Relaxed structures from a DFT study of Cr on Ti's site in TiO2 (P42/mnm)

They can include metastable forms and reference structures, such as a clean host or a free molecule. Learned potentials proposed many of the starting structures, and made any amorphous part.

A periodic cell (CrO128Ti63, atomic moments summing to 1.9 μB), relaxed in r2SCAN:
192
Lattice="-9.1927 -9.1927 0 9.1927 -9.1927 0 0 -9.1927 11.8124" pbc="T T T"
O -1.399 -15.184 0.001
Ti 0 -13.789 -0.001
O -3.195 -12.389 -0.001
O 1.399 -12.391 0
O -5.99 -10.592 -0.001
O -1.397 -10.591 0
O 3.198 -10.591 0
Cr -9.184 -9.184 0.001
Ti -4.595 -9.192 0
Ti 0.001 -9.193 0
O -7.831 -7.833 -0.001
O -3.197 -7.795 0
O 1.398 -7.795 0
O 5.992 -7.793 0
O -6.008 -6.01 -0.001
O -1.398 -5.994 0
O 3.197 -5.997 0
Ti -4.595 -4.596 -0.001
Ti 0.001 -4.597 0
Ti 4.597 -4.597 -0.001
O -3.185 -3.185 0
O 1.402 -3.201 -0.001
O -1.36 -1.362 0
O -0.88 -17.507 1.419
Ti -2.294 -16.093 1.466
Ti 2.294 -16.095 1.48
O -3.691 -14.693 1.475
O 0.901 -14.696 1.472
O -5.492 -12.893 1.477
O -0.897 -12.89 1.478
O 3.698 -12.891 1.473
Ti -6.905 -11.477 1.476
Ti -2.296 -11.491 1.476
Ti 2.297 -11.49 1.477
Ti 6.91 -11.48 1.475
O -8.284 -10.096 1.472
O -3.695 -10.092 1.476
O 0.9 -10.093 1.478
O 5.502 -10.092 1.472
O -5.5 -8.297 1.475
O -0.899 -8.293 1.478
O 3.697 -8.295 1.477
Ti -2.296 -6.896 1.477
Ti 2.299 -6.896 1.476
O -3.697 -5.495 1.473
O 0.9 -5.497 1.476
O -0.895 -3.692 1.476
Ti 0.019 -18.401 2.928
O -3.183 -16.999 2.945
O -1.384 -15.202 2.945
O 3.198 -15.193 2.945
Ti -4.594 -13.79 2.946
O 6.001 -12.388 2.946
O 1.392 -16.985 2.951
Ti 0.004 -13.792 2.952
Ti 4.6 -13.787 2.953
O -7.791 -12.393 2.956
O -3.195 -12.391 2.953
O 1.4 -12.393 2.953
O -5.99 -10.595 2.956
O -1.397 -10.592 2.954
O 3.2 -10.593 2.952
O 7.795 -10.584 2.953
Ti -4.596 -9.194 2.953
Ti -0.001 -9.192 2.959
Ti 4.599 -9.196 2.951
O -3.199 -7.793 2.952
O 1.399 -7.795 2.954
O -1.398 -5.993 2.952
O 3.199 -5.997 2.953
Ti 0.003 -4.595 2.953
O 0.903 -19.286 4.42
O -0.894 -17.489 4.422
O 3.695 -17.487 4.429
Ti -2.288 -16.096 4.425
Ti 2.301 -16.085 4.429
O -3.69 -14.694 4.426
O 0.904 -14.688 4.43
O 5.495 -14.686 4.43
O -5.492 -12.892 4.43
O -0.901 -12.894 4.426
O 3.696 -12.888 4.427
O 8.294 -12.888 4.429
Ti -6.889 -11.496 4.431
Ti -2.297 -11.492 4.429
Ti 2.297 -11.489 4.431
Ti 6.893 -11.493 4.429
O -3.695 -10.093 4.429
O 0.9 -10.093 4.433
O 5.495 -10.096 4.43
O -0.901 -8.293 4.434
O 3.701 -8.292 4.427
Ti -2.297 -6.894 4.429
Ti 2.299 -6.896 4.428
O 0.901 -5.497 4.429
O -1.399 -19.783 5.904
Ti -0.001 -18.383 5.896
O -3.195 -16.99 5.904
O 1.4 -16.985 5.903
O -5.993 -15.19 5.907
O -1.395 -15.19 5.905
O 3.196 -15.187 5.906
Ti -4.59 -13.794 5.902
Ti 0.001 -13.789 5.906
Ti 4.592 -13.784 5.91
O -7.792 -12.393 5.906
O -3.196 -12.393 5.906
O 1.397 -12.388 5.907
O 5.994 -12.389 5.906
O -5.992 -10.593 5.907
O -1.398 -10.593 5.909
O 3.196 -10.589 5.908
Ti -4.596 -9.193 5.906
Ti 0 -9.195 5.917
Ti 4.597 -9.193 5.906
O -3.2 -7.793 5.904
O 1.4 -7.795 5.908
O -1.399 -5.993 5.905
Ti 0.001 -4.596 5.906
O -0.899 -22.081 7.383
Ti -2.298 -20.682 7.383
Ti 2.299 -20.683 7.383
O -3.7 -19.286 7.386
O 0.902 -19.286 7.378
O -5.495 -17.483 7.382
O -0.899 -17.486 7.38
O 3.697 -17.485 7.382
Ti -6.893 -16.086 7.382
Ti -2.296 -16.089 7.381
Ti 2.298 -16.087 7.384
Ti 6.892 -16.085 7.381
O -8.292 -14.691 7.382
O -3.695 -14.69 7.385
O 0.902 -14.685 7.385
O 5.494 -14.686 7.382
O -5.493 -12.892 7.382
O -0.902 -12.891 7.382
O 3.692 -12.884 7.386
Ti -2.3 -11.494 7.384
Ti 2.291 -11.482 7.388
O -3.694 -10.092 7.383
O 0.896 -10.088 7.39
O -0.902 -8.292 7.39
Ti -0.001 -22.982 8.858
O -3.197 -21.581 8.859
O 1.4 -21.585 8.859
O -1.397 -19.783 8.858
O 3.2 -19.785 8.86
Ti -4.599 -18.383 8.861
Ti 0.002 -18.387 8.854
Ti 4.598 -18.384 8.859
O -7.793 -16.995 8.86
O -3.199 -16.986 8.859
O 1.398 -16.987 8.858
O 5.993 -16.985 8.856
O -5.999 -15.189 8.867
O -1.399 -15.186 8.86
O 3.196 -15.188 8.86
O 7.792 -15.184 8.856
Ti -4.594 -13.786 8.859
Ti -0.002 -13.788 8.86
Ti 4.597 -13.789 8.865
O -3.195 -12.385 8.867
O 1.387 -12.377 8.867
O -1.392 -10.593 8.86
O 3.185 -10.579 8.867
Ti -0.014 -9.181 8.888
O 0.897 -23.887 10.336
O -0.898 -22.081 10.335
O 3.698 -22.083 10.339
Ti -2.298 -20.682 10.336
Ti 2.298 -20.683 10.336
O -3.696 -19.283 10.335
O 0.901 -19.286 10.335
O 5.501 -19.281 10.336
O -5.502 -17.486 10.341
O -0.899 -17.486 10.334
O 3.696 -17.486 10.335
O 8.289 -17.479 10.342
Ti -6.903 -16.092 10.33
Ti -2.296 -16.089 10.335
Ti 2.298 -16.087 10.336
Ti 6.91 -16.101 10.336
O -3.697 -14.688 10.338
O 0.899 -14.688 10.334
O 5.494 -14.685 10.335
O -0.899 -12.884 10.339
O 3.693 -12.885 10.337
Ti -2.286 -11.479 10.34
Ti 2.295 -11.487 10.346
O 0.88 -10.074 10.392
Ti 4.596 -18.386 11.811

A periodic cell (CrO128Ti63, charge -1, atomic moments summing to 2.7 μB), relaxed in r2SCAN:
192
Lattice="-9.1927 -9.1927 0 9.1927 -9.1927 0 0 -9.1927 11.8124" pbc="T T T"
O -1.396 -15.187 0.001
Ti -0.002 -13.79 0
O -3.196 -12.389 0
O 1.398 -12.392 0
O -5.993 -10.59 -0.001
O -1.397 -10.591 0
O 3.199 -10.591 0
Ti -4.598 -9.195 0
Ti 0 -9.194 0
Ti 4.599 -9.193 0
O -7.794 -7.795 -0.001
O -3.198 -7.796 0
O 1.398 -7.796 0
O 5.994 -7.797 0.001
O -5.997 -5.999 0
O -1.397 -5.995 0.001
O 3.196 -5.998 0.001
Ti -4.596 -4.597 0
Ti 0.002 -4.597 0.001
Ti 4.597 -4.598 0
O -3.194 -3.195 0.001
O 1.396 -3.2 -0.001
O -1.398 -1.399 0.001
Cr 0 0 0
O -0.908 -17.478 1.494
Ti -2.272 -16.115 1.474
Ti 2.28 -16.103 1.464
O -3.694 -14.691 1.475
O 0.897 -14.689 1.477
O -5.497 -12.888 1.476
O -0.9 -12.889 1.476
O 3.696 -12.889 1.475
Ti -6.918 -11.468 1.472
Ti -2.299 -11.492 1.478
Ti 2.298 -11.491 1.478
Ti 6.911 -11.475 1.464
O -8.283 -10.102 1.493
O -3.695 -10.094 1.476
O 0.9 -10.094 1.477
O 5.495 -10.091 1.478
O -5.496 -8.296 1.477
O -0.9 -8.293 1.478
O 3.696 -8.294 1.476
Ti -2.298 -6.896 1.478
Ti 2.3 -6.895 1.479
O -3.696 -5.498 1.475
O 0.9 -5.498 1.476
O -0.898 -3.699 1.477
Ti 0.003 -18.388 2.908
Ti -4.594 -13.79 2.935
O -3.201 -16.987 2.956
O 1.399 -16.987 2.954
O -1.399 -15.185 2.956
O 3.199 -15.187 2.95
Ti -0.002 -13.792 2.953
Ti 4.596 -13.79 2.956
O -7.792 -12.395 2.955
O -3.195 -12.39 2.954
O 1.397 -12.392 2.953
O 5.993 -12.392 2.951
O -5.99 -10.594 2.955
O -1.397 -10.591 2.954
O 3.199 -10.591 2.953
O 7.795 -10.592 2.954
Ti -4.599 -9.195 2.952
Ti 0 -9.194 2.963
Ti 4.599 -9.191 2.953
O -3.199 -7.796 2.953
O 1.397 -7.796 2.954
O -1.397 -5.996 2.953
O 3.197 -5.998 2.955
Ti 0.002 -4.595 2.953
O 0.904 -19.288 4.425
O -0.901 -17.484 4.425
O 3.697 -17.487 4.429
Ti -2.294 -16.091 4.428
Ti 2.303 -16.083 4.418
O -3.695 -14.69 4.429
O 0.899 -14.689 4.428
O 5.497 -14.69 4.431
O -5.495 -12.889 4.429
O -0.898 -12.889 4.431
O 3.696 -12.89 4.431
O 8.294 -12.891 4.429
Ti -6.895 -11.49 4.428
Ti -2.296 -11.49 4.435
Ti 2.297 -11.49 4.43
Ti 6.89 -11.496 4.417
O -3.695 -10.092 4.431
O 0.899 -10.093 4.435
O 5.496 -10.093 4.429
O -0.899 -8.295 4.435
O 3.695 -8.295 4.431
Ti -2.296 -6.896 4.43
Ti 2.297 -6.897 4.435
O 0.899 -5.498 4.43
O -1.399 -19.786 5.902
Ti 0.001 -18.385 5.877
O -3.199 -16.988 5.907
O 1.4 -16.986 5.902
O -5.995 -15.189 5.908
O -1.398 -15.187 5.907
O 3.198 -15.189 5.906
Ti -4.595 -13.789 5.896
Ti 0 -13.79 5.906
Ti 4.596 -13.79 5.917
O -7.794 -12.393 5.907
O -3.197 -12.391 5.907
O 1.398 -12.393 5.905
O 5.996 -12.391 5.905
O -5.992 -10.592 5.907
O -1.399 -10.594 5.911
O 3.2 -10.592 5.906
Ti -4.596 -9.193 5.906
Ti 0 -9.194 5.936
Ti 4.597 -9.193 5.906
O -3.2 -7.795 5.906
O 1.4 -7.794 5.911
O -1.398 -5.995 5.906
Ti 0 -4.597 5.906
O -0.898 -22.081 7.382
Ti -2.296 -20.682 7.378
Ti 2.297 -20.683 7.383
O -3.694 -19.284 7.382
O 0.9 -19.285 7.378
O -5.495 -17.487 7.384
O -0.898 -17.487 7.378
O 3.695 -17.488 7.382
Ti -6.889 -16.084 7.395
Ti -2.297 -16.09 7.383
Ti 2.297 -16.09 7.378
Ti 6.896 -16.09 7.385
O -8.293 -14.689 7.384
O -3.695 -14.69 7.382
O 0.899 -14.691 7.382
O 5.496 -14.69 7.384
O -5.496 -12.89 7.382
O -0.899 -12.891 7.384
O 3.696 -12.89 7.383
Ti -2.302 -11.497 7.395
Ti 2.296 -11.489 7.385
O -3.697 -10.093 7.384
O 0.902 -10.096 7.388
O -0.903 -8.292 7.387
Ti -0.001 -22.985 8.86
O -3.197 -21.582 8.858
O 1.397 -21.584 8.86
O -1.397 -19.784 8.859
O 3.199 -19.784 8.86
Ti -4.598 -18.388 8.861
Ti 0.001 -18.386 8.85
Ti 4.6 -18.385 8.861
O -7.795 -16.988 8.858
O -3.198 -16.989 8.86
O 1.398 -16.988 8.859
O 5.991 -16.986 8.858
O -5.993 -15.187 8.862
O -1.396 -15.188 8.86
O 3.196 -15.19 8.859
O 7.793 -15.185 8.858
Ti -4.596 -13.79 8.857
Ti 0.003 -13.788 8.86
Ti 4.595 -13.79 8.878
O -3.199 -12.393 8.862
O 1.4 -12.395 8.857
O -1.399 -10.592 8.858
O 3.202 -10.593 8.857
Ti 0 -9.193 8.905
O 0.898 -23.881 10.335
O -0.9 -22.082 10.336
O 3.696 -22.082 10.338
Ti -2.299 -20.685 10.334
Ti 2.298 -20.683 10.335
O -3.695 -19.286 10.336
O 0.901 -19.286 10.335
O 5.496 -19.284 10.336
O -5.495 -17.488 10.335
O -0.9 -17.486 10.335
O 3.696 -17.486 10.337
O 8.284 -17.478 10.319
Ti -6.911 -16.104 10.349
Ti -2.297 -16.089 10.335
Ti 2.3 -16.087 10.335
Ti 6.92 -16.111 10.34
O -3.695 -14.69 10.338
O 0.9 -14.691 10.337
O 5.498 -14.691 10.337
O -0.896 -12.891 10.335
O 3.694 -12.888 10.337
Ti -2.279 -11.477 10.348
Ti 2.273 -11.467 10.339
O 0.908 -10.101 10.319

A periodic cell (CrO128Ti63, charge +1, atomic moments summing to 1 μB), relaxed in r2SCAN:
192
Lattice="-9.1927 -9.1927 0 9.1927 -9.1927 0 0 -9.1927 11.8124" pbc="T T T"
O -1.406 -15.189 0
Ti -0.004 -13.794 0
O 1.392 -12.396 -0.001
O -5.999 -10.597 -0.001
O -1.403 -10.596 0
Ti -4.598 -9.196 0.002
Ti -0.004 -9.195 0
Ti 4.59 -9.209 0.002
O -7.821 -7.821 -0.001
O -3.204 -7.8 -0.001
O 5.983 -7.8 -0.001
O -6.016 -6.016 0
O -1.407 -6 -0.001
Ti -0.016 -4.604 0
Ti 4.58 -4.598 0.004
O -1.344 -1.346 0
O -0.884 -17.524 1.388
Ti 2.23 -16.151 1.444
O -8.332 -10.075 1.395
Ti -2.314 -16.082 1.467
O -3.702 -14.697 1.474
O 0.891 -14.696 1.477
O -5.507 -12.893 1.475
O -0.908 -12.895 1.478
O 3.69 -12.9 1.476
Ti -6.909 -11.491 1.463
Ti -2.303 -11.496 1.466
Ti 2.293 -11.496 1.475
O -3.704 -10.098 1.478
O 0.894 -10.098 1.477
O 5.502 -10.11 1.465
O -5.505 -8.301 1.477
O -0.906 -8.298 1.477
O 3.693 -8.303 1.478
Ti -2.304 -6.899 1.478
Ti 2.29 -6.902 1.472
O -3.708 -5.502 1.476
O 0.89 -5.5 1.477
O -0.918 -3.69 1.466
Ti 6.794 -11.593 1.566
Ti -0.019 -18.402 2.946
O -3.185 -17.009 2.936
O -1.392 -15.212 2.94
O -7.816 -12.378 2.938
O -3.207 -12.397 2.947
O -6.02 -10.585 2.942
O 7.779 -10.605 2.929
Ti -4.607 -9.193 2.95
O 3.192 -6.001 2.95
O 1.372 -17.009 2.951
O 3.177 -15.207 2.954
Ti 4.526 -13.857 2.954
Ti -4.612 -13.795 2.957
Ti -0.003 -13.793 2.951
O 1.392 -12.395 2.954
O 5.976 -12.41 2.979
O -1.406 -10.598 2.951
O 3.198 -10.601 2.953
Ti -0.004 -9.198 2.951
Ti 4.59 -9.203 2.955
O -3.204 -7.8 2.955
O 1.392 -7.8 2.953
O -1.408 -5.995 2.953
Ti -0.007 -4.605 2.955
O 0.883 -19.293 4.41
O -0.909 -17.502 4.411
O 3.686 -17.49 4.431
Ti -2.305 -16.095 4.422
Ti 2.289 -16.093 4.432
O -3.702 -14.697 4.424
O 0.894 -14.697 4.431
O 5.483 -14.7 4.432
O -5.506 -12.894 4.425
O -0.912 -12.898 4.427
O 3.686 -12.902 4.432
O 8.285 -12.892 4.431
Ti -6.904 -11.495 4.422
Ti -2.315 -11.501 4.404
Ti 2.293 -11.496 4.432
O -3.708 -10.101 4.428
O 0.894 -10.097 4.433
O 5.494 -10.1 4.431
O -0.904 -8.299 4.434
O 3.696 -8.297 4.423
Ti -2.306 -6.9 4.434
Ti 2.297 -6.898 4.422
O 0.895 -5.496 4.423
Ti 6.918 -11.469 4.474
O 1.388 -21.586 5.902
O -1.4 -19.786 5.916
O 3.187 -19.786 5.901
Ti 0.007 -18.377 5.907
O -3.201 -16.995 5.901
O 1.39 -16.995 5.909
O -6.003 -15.195 5.907
O -1.402 -15.198 5.9
O 3.189 -15.194 5.905
Ti -4.595 -13.792 5.909
Ti -0.009 -13.791 5.903
Ti 4.596 -13.791 5.903
Ti 9.184 -13.793 5.912
O -3.202 -12.393 5.907
O 1.39 -12.393 5.909
O 5.992 -12.395 5.905
O -1.401 -10.592 5.894
O 3.187 -10.595 5.911
Ti -4.601 -9.199 5.904
Ti 0.006 -9.183 5.902
Ti 4.591 -9.2 5.911
O -3.202 -7.803 5.909
O 1.391 -7.801 5.903
O -1.401 -6.006 5.911
Ti -2.276 -11.465 7.337
O -0.91 -22.092 7.386
Ti -2.308 -20.699 7.405
Ti 2.291 -20.689 7.377
O -3.706 -19.296 7.385
O 0.893 -19.289 7.377
O -5.505 -17.49 7.382
O -0.905 -17.492 7.377
O 3.697 -17.489 7.39
Ti -6.901 -16.095 7.377
Ti -2.303 -16.094 7.378
Ti 2.294 -16.088 7.386
Ti 6.894 -16.099 7.39
O -8.297 -14.698 7.381
O -3.709 -14.7 7.38
O 0.895 -14.688 7.388
O 5.491 -14.698 7.388
O -5.508 -12.902 7.38
O -0.908 -12.889 7.381
O 3.688 -12.894 7.388
Ti 2.293 -11.5 7.388
O -3.699 -10.099 7.381
O 0.884 -10.101 7.4
O -0.908 -8.31 7.399
O -3.217 -12.409 8.833
Ti -0.001 -22.994 8.866
O -3.205 -21.591 8.864
O 1.391 -21.588 8.856
O -1.405 -19.791 8.86
O 3.198 -19.793 8.857
Ti -4.603 -18.389 8.862
Ti -0.005 -18.39 8.861
Ti 4.587 -18.393 8.86
O -7.82 -17.01 8.861
O -3.203 -16.993 8.857
O 1.391 -16.992 8.857
O 6.009 -17.009 8.874
O -6.015 -15.207 8.86
O -1.408 -15.187 8.857
O 3.192 -15.192 8.861
O 7.801 -15.213 8.87
Ti -4.666 -13.856 8.856
Ti -0.009 -13.794 8.859
Ti 4.588 -13.802 8.857
O 1.377 -12.377 8.873
O -1.413 -10.604 8.882
O 3.174 -10.585 8.87
Ti -0.01 -9.216 8.864
Ti -2.398 -11.59 10.245
O 0.892 -23.889 10.336
O -0.907 -22.088 10.334
O 3.689 -22.092 10.335
Ti -2.302 -20.689 10.344
Ti 2.291 -20.69 10.332
O -3.703 -19.292 10.334
O 0.894 -19.291 10.334
O 5.503 -19.303 10.347
O -5.504 -17.493 10.335
O -0.907 -17.491 10.334
O 3.692 -17.495 10.334
Ti -2.305 -16.092 10.335
Ti 2.291 -16.094 10.334
Ti 6.876 -16.086 10.348
O -3.708 -14.695 10.335
O 0.89 -14.691 10.334
O 5.491 -14.698 10.338
O -0.917 -12.883 10.346
O 3.686 -12.893 10.337
Ti 2.296 -11.499 10.345
O 8.309 -17.525 10.423
Ti -6.952 -16.153 10.363
O 0.861 -10.075 10.417
O -3.207 -21.591 11.811
O 3.192 -19.792 11.811
Cr 9.024 -18.539 11.808
O 1.392 -16.993 11.81
O 3.191 -15.194 11.811
Ti -4.636 -13.829 11.811
O -3.192 -12.384 11.811
O 1.391 -12.4 11.811

A periodic cell (CrO52Ti25, charge +2), relaxed in HSE06:
78
Lattice="9.1927 0 -2.9531 0 4.5963 -8.8593 4.5963 9.1927 0" pbc="T T T"
O 8.359 5.424 -10.53
Ti 6.702 7.057 -10.339
O 10.083 8.306 -10.337
O 8.299 10.084 -10.339
O 10.108 12.897 -10.349
Ti 11.378 11.415 -10.204
Ti 4.618 4.569 -8.86
O 1.408 6.007 -8.869
O 6.022 6.001 -8.886
O 10.575 6.005 -8.877
O 3.179 7.8 -8.867
O 7.787 7.778 -8.882
O 6 10.608 -8.859
O 7.804 12.376 -8.867
O 12.394 12.378 -8.862
Ti 9.308 4.488 -8.791
Ti 4.498 9.165 -8.811
Ti 9.061 9.183 -8.846
O 10.594 10.599 -8.822
O 0.886 3.726 -7.438
O 5.483 3.729 -7.372
O 3.706 5.502 -7.403
O 8.305 5.463 -7.4
Ti 2.216 6.841 -7.436
Ti 6.939 6.802 -7.372
O 5.474 8.319 -7.394
O 10.076 8.311 -7.387
O 3.698 10.106 -7.371
O 8.296 10.081 -7.371
Ti 6.832 11.544 -7.418
O 12.921 10.083 -7.346
Ti 11.624 11.419 -7.309
Ti 4.568 4.613 -5.995
Ti 4.663 9.226 -5.952
O 3.178 3.212 -5.906
O 7.803 3.179 -5.863
Ti 9.163 4.568 -5.857
O 6.008 6.008 -5.912
O 10.569 6 -5.912
O 3.191 7.813 -5.911
O 7.803 7.776 -5.913
Ti 9.192 9.176 -5.94
O 5.995 10.609 -5.913
O 10.625 10.599 -5.873
Ti 11.348 6.833 -4.538
Ti 2.341 7.022 -4.516
Ti 2.404 2.269 -4.432
Ti 6.692 2.445 -4.39
O 0.893 3.688 -4.428
O 5.45 3.745 -4.421
O 10.085 3.711 -4.428
O 3.677 5.531 -4.442
O 8.301 5.488 -4.432
Ti 6.953 6.838 -4.42
O 5.508 8.294 -4.429
O 10.1 8.305 -4.415
O 8.302 10.09 -4.433
O 8.359 0.826 -4.234
O 3.175 3.213 -2.967
Ti 4.448 4.739 -2.969
O 5.98 6.026 -2.956
O 7.786 7.797 -2.955
Ti 4.733 9.065 -2.985
Cr 13.503 9.172 -2.951
O 1.398 1.385 -2.945
O 5.973 1.443 -2.946
O 7.767 3.204 -2.949
Ti 9.217 4.537 -2.908
O 10.629 6.034 -2.941
O 3.183 7.809 -2.943
O 12.493 7.886 -2.945
Ti 9.162 9.157 -2.941
O 3.713 0.892 -1.481
Ti 2.28 2.237 -1.484
O 5.446 3.747 -1.483
O 3.674 5.533 -1.469
Ti 6.848 6.892 -1.449
O 5.475 8.313 -1.415

A periodic cell (CrO52Ti25, charge +1, net moment 1 μB), relaxed in HSE06:
78
Lattice="9.1927 0 -2.9531 0 4.5963 -8.8593 4.5963 9.1927 0" pbc="T T T"
O 8.319 5.474 -10.416
Ti 6.84 6.918 -10.326
O 10.075 8.32 -10.337
O 8.291 10.101 -10.329
O 10.096 12.894 -10.344
Ti 11.379 11.377 -10.212
Ti 9.191 4.625 -8.868
O 1.427 6.037 -8.866
O 6.01 6.002 -8.859
O 10.593 6.016 -8.865
O 3.188 7.801 -8.862
O 7.783 7.78 -8.861
O 5.998 10.611 -8.85
O 7.798 12.387 -8.855
O 12.37 12.378 -8.869
Ti 4.591 4.58 -8.841
Ti 9.114 9.14 -8.844
Ti 4.529 9.173 -8.847
O 10.581 10.59 -8.822
O 0.867 3.748 -7.453
O 5.491 3.712 -7.367
O 3.712 5.497 -7.385
O 8.286 5.49 -7.397
Ti 2.232 6.858 -7.439
Ti 6.872 6.869 -7.351
O 5.485 8.315 -7.373
O 10.075 8.309 -7.382
O 3.693 10.109 -7.378
O 8.289 10.091 -7.374
O 12.894 10.104 -7.353
Ti 6.851 11.515 -7.402
Ti 11.551 11.509 -7.328
O 3.174 3.214 -5.905
O 7.793 3.189 -5.88
Ti 9.182 4.545 -5.919
Ti 4.581 4.6 -5.916
O 5.998 6.013 -5.895
O 10.573 5.997 -5.932
O 3.201 7.819 -5.906
O 7.785 7.793 -5.901
Ti 4.648 9.215 -5.901
Ti 9.176 9.204 -5.913
O 5.989 10.629 -5.911
O 10.614 10.604 -5.882
Ti 11.362 6.798 -4.549
Ti 2.366 6.985 -4.512
Ti 2.353 2.318 -4.424
Ti 6.834 2.294 -4.381
O 0.874 3.713 -4.446
O 5.488 3.716 -4.416
O 10.077 3.726 -4.434
O 3.705 5.511 -4.428
O 8.295 5.507 -4.43
Ti 6.925 6.874 -4.412
O 5.485 8.322 -4.407
O 10.088 8.299 -4.416
O 8.294 10.094 -4.43
O 8.322 0.882 -4.332
O 3.187 3.214 -2.965
Ti 4.566 4.621 -2.952
Ti 9.173 4.566 -2.954
Cr 13.591 9.046 -2.957
O 1.394 1.411 -2.946
O 5.986 1.419 -2.941
O 7.773 3.216 -2.94
O 5.989 6.028 -2.936
O 10.619 6.036 -2.948
O 3.171 7.79 -2.933
O 7.77 7.809 -2.94
O 12.472 7.885 -2.945
Ti 4.617 9.191 -2.938
Ti 9.178 9.154 -2.937
O 3.707 0.895 -1.473
Ti 2.284 2.242 -1.474
O 5.481 3.713 -1.47
O 3.689 5.513 -1.463
Ti 6.883 6.876 -1.451
O 5.456 8.344 -1.396

A periodic cell (CrO52Ti25, net moment 2 μB), relaxed in HSE06:
78
Lattice="9.1927 0 -2.9531 0 4.5963 -8.8593 4.5963 9.1927 0" pbc="T T T"
O 8.325 5.464 -10.388
Ti 6.902 6.888 -10.349
O 10.091 8.301 -10.341
O 8.305 10.093 -10.335
Ti 11.511 11.506 -10.338
O 10.09 12.899 -10.338
Cr 0.01 4.609 -8.856
Ti 4.596 4.602 -8.857
Ti 9.217 4.574 -8.873
O 1.365 5.958 -8.856
O 6.018 5.993 -8.867
O 10.588 6 -8.856
O 3.173 7.766 -8.86
O 7.8 7.776 -8.869
Ti 4.598 9.187 -8.855
Ti 9.193 9.203 -8.859
O 6.001 10.589 -8.859
O 10.608 10.605 -8.865
O 7.79 12.38 -8.859
O 12.39 12.394 -8.858
O 0.903 3.697 -7.374
O 5.488 3.703 -7.382
O 3.703 5.486 -7.384
O 8.305 5.49 -7.38
Ti 2.289 6.887 -7.376
Ti 6.91 6.888 -7.39
O 5.487 8.293 -7.388
O 10.093 8.303 -7.383
O 3.707 10.083 -7.384
O 8.306 10.081 -7.387
O 12.894 10.086 -7.383
Ti 6.878 11.509 -7.387
Ti 11.489 11.491 -7.383
O 3.193 3.185 -5.906
O 7.79 3.194 -5.907
Ti 4.608 4.596 -5.898
Ti 9.184 4.606 -5.912
O 6.005 6.001 -5.905
O 10.604 6.007 -5.899
O 3.188 7.779 -5.913
O 7.787 7.787 -5.906
Ti 4.601 9.185 -5.897
Ti 9.194 9.192 -5.912
O 6.001 10.593 -5.905
O 10.601 10.602 -5.905
Ti 2.305 2.29 -4.436
Ti 6.921 2.28 -4.425
O 0.897 3.703 -4.43
O 5.487 3.706 -4.425
O 10.086 3.704 -4.426
O 3.698 5.485 -4.428
O 8.306 5.495 -4.425
Ti 2.299 6.891 -4.424
Ti 6.886 6.904 -4.427
Ti 11.51 6.903 -4.427
O 5.488 8.298 -4.431
O 10.088 8.303 -4.428
O 8.302 10.086 -4.43
O 12.893 10.095 -4.438
O 1.404 1.394 -2.954
O 6.001 1.409 -2.952
O 7.791 3.199 -2.952
Ti 4.606 4.591 -2.953
Ti 9.199 4.597 -2.955
O 10.62 6.021 -2.952
O 3.204 7.79 -2.957
O 12.426 7.824 -2.954
Ti 9.196 9.184 -2.953
O 3.182 3.182 -2.945
O 5.992 6.011 -2.943
O 7.774 7.796 -2.945
Ti 4.587 9.208 -2.932
O 3.702 0.891 -1.473
Ti 2.288 2.291 -1.482
O 5.486 3.695 -1.476
O 3.702 5.487 -1.472
Ti 6.891 6.893 -1.464
O 5.465 8.321 -1.426

A periodic cell (CrO52Ti25, charge -1, net moment 3 μB), relaxed in HSE06:
78
Lattice="9.1927 0 -2.9531 0 4.5963 -8.8593 4.5963 9.1927 0" pbc="T T T"
Ti 11.512 11.501 -10.354
O 8.288 5.502 -10.297
Ti 6.929 6.86 -10.337
O 10.085 8.3 -10.334
O 8.304 10.084 -10.337
O 10.087 12.897 -10.333
Cr 0.002 4.596 -8.859
Ti 4.595 4.6 -8.855
Ti 9.195 4.591 -8.895
O 1.415 6.01 -8.857
O 5.996 6.003 -8.853
O 10.6 6.003 -8.857
O 3.195 7.788 -8.859
O 7.786 7.792 -8.855
Ti 4.607 9.181 -8.854
Ti 9.188 9.215 -8.864
O 6 10.604 -8.857
O 10.594 10.599 -8.857
O 7.781 12.388 -8.858
O 12.383 12.384 -8.86
O 5.488 3.704 -7.385
O 3.703 5.487 -7.38
O 8.298 5.494 -7.375
Ti 2.281 6.887 -7.391
Ti 6.906 6.894 -7.386
O 5.491 8.3 -7.384
O 10.088 8.3 -7.381
O 3.707 10.087 -7.382
O 8.302 10.083 -7.382
O 12.894 10.089 -7.391
Ti 6.867 11.515 -7.373
Ti 11.493 11.482 -7.388
O 0.907 3.689 -7.342
O 3.201 3.189 -5.9
O 7.787 3.196 -5.913
Ti 4.605 4.594 -5.896
Ti 9.2 4.603 -5.925
O 6.003 6 -5.905
O 10.598 6 -5.909
O 3.195 7.789 -5.903
O 7.79 7.788 -5.906
Ti 4.589 9.187 -5.886
Ti 9.193 9.194 -5.915
O 6.006 10.593 -5.898
O 10.593 10.599 -5.912
O 12.887 10.099 -4.469
Ti 2.303 2.304 -4.425
Ti 6.929 2.272 -4.438
O 0.898 3.701 -4.422
O 5.491 3.705 -4.43
O 10.086 3.702 -4.429
O 3.705 5.489 -4.43
O 8.302 5.488 -4.428
Ti 2.302 6.893 -4.428
Ti 6.888 6.896 -4.428
Ti 11.513 6.899 -4.421
O 5.495 8.294 -4.436
O 10.09 8.301 -4.432
O 8.305 10.085 -4.426
O 1.41 1.405 -2.952
O 6.012 1.401 -2.953
O 3.198 3.189 -2.954
O 7.794 3.184 -2.955
Ti 9.189 4.605 -2.957
O 6.007 5.996 -2.956
O 10.599 6 -2.953
O 3.194 7.785 -2.955
O 7.797 7.785 -2.959
O 12.378 7.779 -2.954
Ti 9.197 9.187 -2.956
Ti 4.606 4.573 -2.946
Ti 4.604 9.194 -2.915
O 3.706 0.892 -1.479
Ti 2.282 2.29 -1.458
O 5.489 3.705 -1.474
O 3.708 5.489 -1.478
Ti 6.867 6.922 -1.476
O 5.505 8.286 -1.515
